Relaxed structures: MnFe4Pt4Ni

The amount of Au in MnFe4Pt4Ni was varied, by putting it in place of one Pt atom (site 3 of 4) in cells of 40, 20 and 10 atoms. In each cell the atoms and the lattice relaxed.

MnFe4Pt4Ni (P4mm), spin-polarized, not the ground state, relaxed in LDA (VASP):
{"group": "P4mm", "cell": {"a": 2.63, "c": 18.077}, "sites": [["Fe", "1a", 0, 0, 0.1882], ["Fe", "1a", 0, 0, 0.3941], ["Fe", "1a", 0, 0, 0.6001], ["Fe", "1a", 0, 0, 0.8059], ["Mn", "1a", 0, 0, 0.0108], ["Ni", "1b", 0.5, 0.5, 0.0993], ["Pt", "1b", 0.5, 0.5, 0.291], ["Pt", "1b", 0.5, 0.5, 0.497], ["Pt", "1b", 0.5, 0.5, 0.7033], ["Pt", "1b", 0.5, 0.5, 0.9104]]}

Au substituting for Pt (site 3 of 4) in MnFe4Pt4Ni (P4mm), 6.25% Au, spin-polarized, not the ground state, relaxed in r2SCAN (our DFT code):
{"group": "I4mm", "cell": {"a": 5.479, "c": 36.359}, "sites": [["Au", "2a", 0, 0, 0.6012], ["Fe", "8c", 0.245, 0.245, 0.153], ["Fe", "8c", 0.246, 0.246, 0.049], ["Fe", "8c", 0.2489, 0.2489, 0.4469], ["Fe", "8c", 0.249, 0.249, 0.3452], ["Mn", "8c", 0.2484, 0.2484, 0.7561], ["Ni", "2a", 0, 0, 0.301], ["Ni", "2a", 0, 0, 0.8021], ["Ni", "4b", 0, 0.5, 0.3016], ["Pt", "2a", 0, 0, 0.101], ["Pt", "2a", 0, 0, 0.2048], ["Pt", "2a", 0, 0, 0.3955], ["Pt", "2a", 0, 0, 0.4989], ["Pt", "2a", 0, 0, 0.7026], ["Pt", "2a", 0, 0, 0.8953], ["Pt", "2a", 0, 0, 0.9972], ["Pt", "4b", 0, 0.5, 0.1011], ["Pt", "4b", 0, 0.5, 0.2037], ["Pt", "4b", 0, 0.5, 0.3955], ["Pt", "4b", 0, 0.5, 0.498]]}

Au substituting for Pt (site 3 of 4) in MnFe4Pt4Ni (P4mm), 6.25% Au, spin-polarized, not the ground state, relaxed in PBEsol (our DFT code):
{"group": "I4mm", "cell": {"a": 5.394, "c": 36.183}, "sites": [["Au", "2a", 0, 0, 0.601], ["Fe", "8c", 0.246, 0.246, 0.0491], ["Fe", "8c", 0.2463, 0.2463, 0.1529], ["Fe", "8c", 0.2491, 0.2491, 0.4471], ["Fe", "8c", 0.2499, 0.2499, 0.345], ["Mn", "8c", 0.2492, 0.2492, 0.756], ["Ni", "2a", 0, 0, 0.3011], ["Ni", "2a", 0, 0, 0.8014], ["Ni", "4b", 0, 0.5, 0.3012], ["Pt", "2a", 0, 0, 0.1011], ["Pt", "2a", 0, 0, 0.2042], ["Pt", "2a", 0, 0, 0.3957], ["Pt", "2a", 0, 0, 0.4988], ["Pt", "2a", 0, 0, 0.703], ["Pt", "2a", 0, 0, 0.8958], ["Pt", "2a", 0, 0, 0.9976], ["Pt", "4b", 0, 0.5, 0.1012], ["Pt", "4b", 0, 0.5, 0.2036], ["Pt", "4b", 0, 0.5, 0.3958], ["Pt", "4b", 0, 0.5, 0.4981]]}

Au substituting for Pt (site 3 of 4) in MnFe4Pt4Ni (P4mm), 12.5% Au, spin-polarized, not the ground state, relaxed in r2SCAN (our DFT code):
20
Lattice="-2.7368 2.7368 0 -2.7368 -2.7368 0 2.7368 0 18.2891" pbc="T T T"
Mn -2.737 0 0.235
Mn 0 0 0.235
Ni -1.368 -1.368 1.902
Ni -1.368 1.368 1.902
Fe -2.737 0 3.482
Fe 0 0 3.482
Pt -1.368 -1.368 5.313
Pt -1.368 1.368 5.314
Fe -2.737 0 7.19
Fe 0 0 7.19
Pt -1.368 1.368 9.047
Pt -1.368 -1.368 9.05
Fe -2.737 0 10.901
Fe 0 0 10.901
Au -1.368 -1.368 12.839
Pt -1.368 1.368 12.844
Fe -2.737 0 14.773
Fe 0 0 14.773
Pt -1.368 -1.368 16.614
Pt -1.368 1.368 16.614

Au substituting for Pt (site 3 of 4) in MnFe4Pt4Ni (P4mm), 12.5% Au, spin-polarized, not the ground state, relaxed in PBEsol (our DFT code):
20
Lattice="-2.6836 2.6836 0 -2.6836 -2.6836 0 2.6836 0 18.2846" pbc="T T T"
Mn -2.684 0 0.234
Mn 0 0 0.234
Ni -1.342 -1.342 1.874
Ni -1.342 1.342 1.876
Fe -2.684 0 3.478
Fe 0 0 3.478
Pt -1.342 -1.342 5.328
Pt -1.342 1.342 5.327
Fe -2.684 0 7.195
Fe 0 0 7.195
Pt -1.342 -1.342 9.059
Pt -1.342 1.342 9.059
Fe -2.684 0 10.909
Fe 0 0 10.909
Au -1.342 -1.342 12.834
Pt -1.342 1.342 12.841
Fe -2.684 0 14.76
Fe 0 0 14.76
Pt -1.342 -1.342 16.609
Pt -1.342 1.342 16.605

Au substituting for Pt (site 3 of 4) in MnFe4Pt4Ni (P4mm), 25% Au, spin-polarized, not the ground state, relaxed in r2SCAN (our DFT code):
10
Lattice="2.746 0 0 0 2.746 0 0 0 18.3536" pbc="T T T"
Mn 0 0 0.263
Ni 1.373 1.373 1.909
Fe 0 0 3.492
Pt 1.373 1.373 5.323
Fe 0 0 7.191
Pt 1.373 1.373 9.045
Fe 0 0 10.885
Au 1.373 1.373 12.886
Fe 0 0 14.882
Pt 1.373 1.373 16.713

Au substituting for Pt (site 3 of 4) in MnFe4Pt4Ni (P4mm), 25% Au, spin-polarized, not the ground state, relaxed in PBEsol (our DFT code):
10
Lattice="2.6859 0 0 0 2.6859 0 0 0 18.3832" pbc="T T T"
Mn 0 0 0.254
Ni 1.343 1.343 1.898
Fe 0 0 3.496
Pt 1.343 1.343 5.343
Fe 0 0 7.212
Pt 1.343 1.343 9.079
Fe 0 0 10.916
Au 1.343 1.343 12.907
Fe 0 0 14.894
Pt 1.343 1.343 16.726

Au substituting for Pt (site 3 of 4) in MnFe4Pt4Ni (P4mm), 25% Au, spin-polarized, not the ground state, relaxed in LDA (VASP):
10
Lattice="2.6533 0 0 0 2.6533 0 0 0 18.212" pbc="T T T"
Mn 0 0 0.259
Ni 1.327 1.327 1.869
Fe 0 0 3.443
Pt 1.327 1.327 5.287
Fe 0 0 7.138
Pt 1.327 1.327 8.993
Fe 0 0 10.822
Au 1.327 1.327 12.791
Fe 0 0 14.761
Pt 1.327 1.327 16.591

Au substituting for Pt (site 3 of 4) in MnFe4Pt4Ni (P4mm), 25% Au, spin-polarized, not the ground state, relaxed in HSE06 (our DFT code):
10
Lattice="2.8073 0 0 0 2.8073 0 0 0 18.1851" pbc="T T T"
Mn 0 0 0.262
Ni 1.404 1.404 1.966
Fe 0 0 3.458
Pt 1.404 1.404 5.199
Fe 0 0 7.095
Pt 1.404 1.404 8.947
Fe 0 0 10.778
Au 1.404 1.404 12.771
Fe 0 0 14.766
Pt 1.404 1.404 16.591
